Computed properties of Sr2AgAuPSb (Cm)

Sr2AgAuPSb was built from Sr2Ag2PSb (P3m1) by replacing 50% of the Ag by Au in an ordered pattern.

Method
r2SCAN: meta-GGA DFT (our DFT code), gave the structure
HSE06: hybrid DFT (our DFT code), relaxed for itself
PBEsol: plane-wave DFT (our DFT code), relaxed for itself

Computing times, on virtual CPUs of a shared AMD EPYC server
Method | k-points | One run
r2SCAN (our DFT code) | 6×6×6 | 2.7 min on 2 CPUs
PBEsol (our DFT code) | 6×6×6 | 3.2 min on 1 CPU
MS-B86bl (VASP) | 6×6×6 | not given
r2SCAN+D4 (our DFT code) | 6×6×6 | 96 s on 2 CPUs
HSE06 (our DFT code) | 6×6×6 | 2.3 min on 16 CPUs
HSE12s (our DFT code) | 6×6×6 | 2.2 min on 16 CPUs
One run is the wall time to compute the 12-atom cell from scratch, at fixed geometry with those k-points, plus any analysis of its bands, orbitals and charges, which differs between methods.

The formation energy's elemental references include orthorhombic P. HSE06 tends to make a metal's bands too wide and its moments too large, so a GGA is often nearer to measurement. The density of states is a broadened average over interpolated bands, and can be 20% or more from the value at the Fermi level itself.

Structure
The crystal is monoclinic (Cm). Its primitive cell in POSCAR format:
Sr2AgAuPSb
1.0
-4.5867 0 0
0 7.9314 -0.0041
2.2933 -3.9613 -8.559
P Sr Au Ag Sb
2 4 2 2 2
Direct
0.3801 0.0484 0.7601
0.8821 0.5469 0.7643
0.0007 0.0076 0.0013
0.4983 0.4917 0.9966
0.7633 0.7645 0.5266
0.2625 0.261 0.525
0.8803 0.2138 0.7606
0.6316 0.2985 0.2632
0.3823 0.7139 0.7646
0.1297 0.7974 0.2594
0.6281 0.9606 0.2561
0.1345 0.469 0.269

Properties
Property | r2SCAN | HSE06 | PBEsol
Formation energy (eV/atom) | −0.915 | −0.868 | −0.804
Volume per atom (Å³) | 25.95 | 26.02 | 25.05
Bulk modulus (GPa) | n/a | n/a | 58
Density of states within 0.4 eV of E_F (states/eV per atom) | 0.11 | 0.05 | 0.21
Shear modulus (GPa) | n/a | n/a | 32

It has no band gap in r2SCAN. It has none in HSE06 or HSE12s either. With 9×9×9 k-points in place of 6×6×6, r2SCAN gives a density of states within 0.4 eV of E_F of 0.09 states/eV per atom.

Stability
At 0 K, r2SCAN finds no imaginary vibration at the zone centre. Its r2SCAN energy of mixing from Sr2Ag2PSb and Sr2Au2PSb in the P-6m2 structure is +4 meV/atom.